Relaxed structures: SiO2

Films of SiO2 with (110) faces were cut to different thicknesses. Each has the bulk's composition, and bare surfaces. The in-plane lattice was held at the bulk's, and all atoms relaxed.

The (110) surface of SiO2 (P42/mnm), 5.9 Å film, relaxed in PBE+D3(BJ) (CP2K):
12
Lattice="2.6876 0 0 0 5.9374 0 0 0 18.2684" pbc="T T F"
O 0 0 6.371
Si 1.344 0 7.357
O 1.344 1.865 7.544
O 1.344 4.072 7.544
Si 0 2.969 7.886
O 0 0 8.708
O 0 2.969 9.561
Si 0 0 10.383
O 1.344 1.104 10.724
O 1.344 4.834 10.724
Si 1.344 2.969 10.912
O 0 2.969 11.898

The (110) surface of SiO2 (P42/mnm), 8.9 Å film, relaxed in PBE+D3(BJ) (CP2K):
18
Lattice="2.6876 0 0 0 5.9374 0 0 0 21.234" pbc="T T F"
O 0 0 6.474
Si 1.344 0 7.484
O 1.344 1.875 7.518
O 1.344 4.063 7.518
Si 0 2.969 7.764
O 0 0 8.803
O 0 2.969 9.472
Si 0 0 10.617
O 1.344 1.182 10.617
Si 1.344 2.969 10.617
O 1.344 4.756 10.617
O 0 2.969 11.762
O 0 0 12.431
Si 0 2.969 13.47
O 1.344 1.875 13.716
O 1.344 4.063 13.716
Si 1.344 0 13.75
O 0 0 14.76

The (110) surface of SiO2 (P42/mnm), 11.9 Å film, relaxed in PBE+D3(BJ) (CP2K):
24
Lattice="2.6876 0 0 0 5.9374 0 0 0 24.1996" pbc="T T F"
O 0 0 6.419
Si 1.344 0 7.423
O 1.344 1.872 7.525
O 1.344 4.065 7.525
Si 0 2.969 7.804
O 0 0 8.745
O 0 2.969 9.504
Si 0 0 10.499
O 1.344 1.16 10.595
O 1.344 4.778 10.595
Si 1.344 2.969 10.699
O 0 2.969 11.807
O 0 0 12.393
Si 1.344 0 13.5
O 1.344 1.809 13.604
O 1.344 4.128 13.604
Si 0 2.969 13.701
O 0 0 14.695
O 0 2.969 15.454
Si 0 0 16.396
O 1.344 1.096 16.675
O 1.344 4.841 16.675
Si 1.344 2.969 16.777
O 0 2.969 17.78

The (110) surface of SiO2 (P42/mnm), 14.8 Å film, relaxed in PBE+D3(BJ) (CP2K):
30
Lattice="2.6876 0 0 0 5.9374 0 0 0 27.1652" pbc="T T F"
O 0 0 6.436
Si 1.344 0 7.441
O 1.344 1.873 7.513
O 1.344 4.064 7.513
Si 0 2.969 7.78
O 0 0 8.764
O 0 2.969 9.483
Si 0 0 10.539
O 1.344 1.165 10.602
O 1.344 4.773 10.602
Si 1.344 2.969 10.661
O 0 2.969 11.774
O 0 0 12.423
Si 1.344 0 13.583
O 1.344 1.825 13.583
Si 0 2.969 13.583
O 1.344 4.112 13.583
O 0 0 14.743
O 0 2.969 15.391
Si 1.344 2.969 16.504
Si 0 0 16.626
O 1.344 1.165 16.563
O 1.344 4.773 16.563
O 0 2.969 17.682
O 0 0 18.402
Si 0 2.969 19.385
Si 1.344 0 19.724
O 1.344 1.873 19.652
O 1.344 4.064 19.652
O 0 0 20.729
